Relaxed structures: BAl2N3

Biaxial strain was applied to BAl2N3 in the (100) plane. Positive strain is tensile. Indices refer to the conventional cell of the ordered crystal (Cc). The atoms and the rest of the lattice relaxed, so that the only stress is the imposed one.

BAl2N3 (Cc), -2% biaxial strain in the (100) plane, relaxed in r2SCAN:
{"group": "Cc", "cell": {"a": 5.053, "b": 8.632, "c": 4.906, "beta": 107.78}, "sites": [["Al", "4a", 0.497, 0.2573, 0.9995], ["Al", "4a", 0.4989, 0.0843, 0.502], ["B", "4a", 0.4966, 0.4218, 0.4922], ["N", "4a", 0.1051, 0.0651, 0.3456], ["N", "4a", 0.115, 0.2289, 0.8918], ["N", "4a", 0.1632, 0.4148, 0.3944]]}

BAl2N3 (Cc), -2% biaxial strain in the (100) plane, relaxed in PBEsol:
{"group": "Cc", "cell": {"a": 5.055, "b": 8.651, "c": 4.891, "beta": 107.55}, "sites": [["Al", "4a", 0.4968, 0.2576, 0.9988], ["Al", "4a", 0.4981, 0.0844, 0.5016], ["B", "4a", 0.4966, 0.4222, 0.4929], ["N", "4a", 0.104, 0.0641, 0.3434], ["N", "4a", 0.1148, 0.2279, 0.8928], ["N", "4a", 0.1654, 0.4148, 0.3959]]}

BAl2N3 (Cc), -1% biaxial strain in the (100) plane, relaxed in r2SCAN:
{"group": "Cc", "cell": {"a": 5.042, "b": 8.72, "c": 4.956, "beta": 108.0}, "sites": [["Al", "4a", 0.4985, 0.257, 0.0004], ["Al", "4a", 0.4999, 0.0843, 0.5019], ["B", "4a", 0.4959, 0.4218, 0.4914], ["N", "4a", 0.1046, 0.0653, 0.3465], ["N", "4a", 0.1144, 0.2289, 0.8917], ["N", "4a", 0.1623, 0.415, 0.3936]]}

BAl2N3 (Cc), -1% biaxial strain in the (100) plane, relaxed in PBEsol:
{"group": "Cc", "cell": {"a": 5.044, "b": 8.739, "c": 4.941, "beta": 107.79}, "sites": [["Al", "4a", 0.0008, 0.4156, 0.9985], ["Al", "4a", 0.0016, 0.2427, 0.5002], ["B", "4a", 0.0038, 0.0778, 0.0077], ["N", "4a", 0.3357, 0.085, 0.1051], ["N", "4a", 0.3858, 0.2722, 0.6072], ["N", "4a", 0.3965, 0.4357, 0.1559]]}

BAl2N3 (Cc), +1% biaxial strain in the (100) plane, relaxed in r2SCAN:
{"group": "Cc", "cell": {"a": 5.021, "b": 8.896, "c": 5.056, "beta": 108.41}, "sites": [["Al", "4a", 0.0014, 0.2436, 0.5022], ["Al", "4a", 0.0019, 0.4157, 0.0021], ["B", "4a", 0.4945, 0.4217, 0.489], ["N", "4a", 0.104, 0.0656, 0.3488], ["N", "4a", 0.1133, 0.2289, 0.8913], ["N", "4a", 0.1607, 0.4154, 0.392]]}

BAl2N3 (Cc), +1% biaxial strain in the (100) plane, relaxed in PBEsol:
{"group": "Cc", "cell": {"a": 5.022, "b": 8.916, "c": 5.04, "beta": 108.26}, "sites": [["Al", "4a", 0.0013, 0.4155, 0.0016], ["Al", "4a", 0.0014, 0.2433, 0.5016], ["B", "4a", 0.4951, 0.4221, 0.4907], ["N", "4a", 0.1026, 0.0647, 0.3457], ["N", "4a", 0.113, 0.2276, 0.8925], ["N", "4a", 0.1624, 0.4154, 0.3933]]}

BAl2N3 (Cc), +2% biaxial strain in the (100) plane, relaxed in r2SCAN:
{"group": "Cc", "cell": {"a": 5.009, "b": 8.985, "c": 5.106, "beta": 108.58}, "sites": [["Al", "4a", 0.0027, 0.2439, 0.5031], ["Al", "4a", 0.0027, 0.4158, 0.0023], ["B", "4a", 0.4937, 0.4216, 0.4872], ["N", "4a", 0.1038, 0.0657, 0.3505], ["N", "4a", 0.1128, 0.229, 0.8911], ["N", "4a", 0.1601, 0.4155, 0.3913]]}

BAl2N3 (Cc), +2% biaxial strain in the (100) plane, relaxed in PBEsol:
{"group": "Cc", "cell": {"a": 5.011, "b": 9.004, "c": 5.09, "beta": 108.47}, "sites": [["Al", "4a", 0.0023, 0.4156, 0.0017], ["Al", "4a", 0.0028, 0.2435, 0.5025], ["B", "4a", 0.4946, 0.422, 0.4895], ["N", "4a", 0.1022, 0.0649, 0.3469], ["N", "4a", 0.1124, 0.2276, 0.8923], ["N", "4a", 0.1615, 0.4155, 0.3925]]}

BAl2N3 (Cc), +2% biaxial strain in the (100) plane, other dimensions held, relaxed in r2SCAN:
{"group": "Cc", "cell": {"a": 5.041, "b": 8.985, "c": 5.106, "beta": 108.55}, "sites": [["Al", "4a", 0.0019, 0.2438, 0.5027], ["Al", "4a", 0.0025, 0.4158, 0.0022], ["B", "4a", 0.4938, 0.4216, 0.4874], ["N", "4a", 0.104, 0.0657, 0.3505], ["N", "4a", 0.113, 0.229, 0.8911], ["N", "4a", 0.1606, 0.4155, 0.3915]]}

BAl2N3 (Cc), +2% biaxial strain in the (100) plane, other dimensions held, relaxed in PBEsol:
{"group": "Cc", "cell": {"a": 5.043, "b": 9.004, "c": 5.09, "beta": 108.37}, "sites": [["Al", "4a", 0.0019, 0.2435, 0.5021], ["Al", "4a", 0.002, 0.4156, 0.0018], ["B", "4a", 0.4946, 0.422, 0.4896], ["N", "4a", 0.1025, 0.0648, 0.3469], ["N", "4a", 0.1126, 0.2276, 0.8923], ["N", "4a", 0.1622, 0.4155, 0.3928]]}
